Computed properties of Ga5Al3N7As (P3m1)

This crystal was modelled from Ga5Al3N7P (P3m1; itself made from GaN by substitution) by replacing P by As.

Method
r2SCAN: meta-GGA DFT (our DFT code), gave the structure
PBEsol: plane-wave DFT (our DFT code), relaxed for itself
MACE-MPA-0: machine-learned potential, relaxed for itself

Computing times, on virtual CPUs of a shared AMD EPYC server
Method | k-points | One run
r2SCAN (our DFT code) | 11×11×2 | 2.1 min on 1 CPU
r2SCAN (VASP) | 11×11×2 | not given
PBEsol (our DFT code) | 11×11×2 | 54 s on 1 CPU
mBEEF (VASP) | 11×11×2 | not given
HISS+SOC (our DFT code) | 6×6×1 | 9.3 min on 6 CPUs
HSE06 (VASP) | 10×10×2 | not given
MACE-MPA-0 | n/a | under 1 s on 1 CPU
One run is the wall time to compute the 16-atom cell from scratch, at fixed geometry with those k-points, plus any analysis of its bands, orbitals and charges, which differs between methods. HSE06 (VASP) takes its exact exchange from every second k-point along each axis.

The density of states is a broadened average over interpolated bands, and can be 20% or more from the value at the Fermi level itself.

Structure
The crystal is trigonal (P3m1). Its primitive cell in extended XYZ format, in Å:
16
Lattice="3.2205 0 0 -1.6102 2.789 0 0 0 21.6835" pbc="T T T"
N 1.61 0.93 1.55
N 0 0 10.558
N 1.61 0.93 7.957
N 0 0 15.603
N 1.61 0.93 13.007
N 0 0 20.641
N 1.61 0.93 18.05
Al 1.61 0.93 6.079
Al 1.61 0.93 11.117
Al 1.61 0.93 16.157
As 0 0 4.663
Ga 0 0 2.165
Ga 0 0 8.598
Ga 0 0 13.644
Ga 0 0 18.681
Ga 1.61 0.93 21.259

Stability
At 0 K, PBEsol finds no imaginary vibration at the zone centre.

Properties
Property | r2SCAN | PBEsol | MACE-MPA-0
Formation energy (eV/atom) | −0.746 | −0.666 | −0.675
Volume per atom (Å³) | 12.17 | 12.16 | 12.47
Bulk modulus (GPa) | n/a | n/a | 133
Density of states within 0.4 eV of E_F (states/eV per atom) | 0.11 | 0.12 | n/a
Highest phonon at Γ (cm⁻¹) | n/a | 778 | 753

It has no band gap in r2SCAN. It has none in HSE06 either.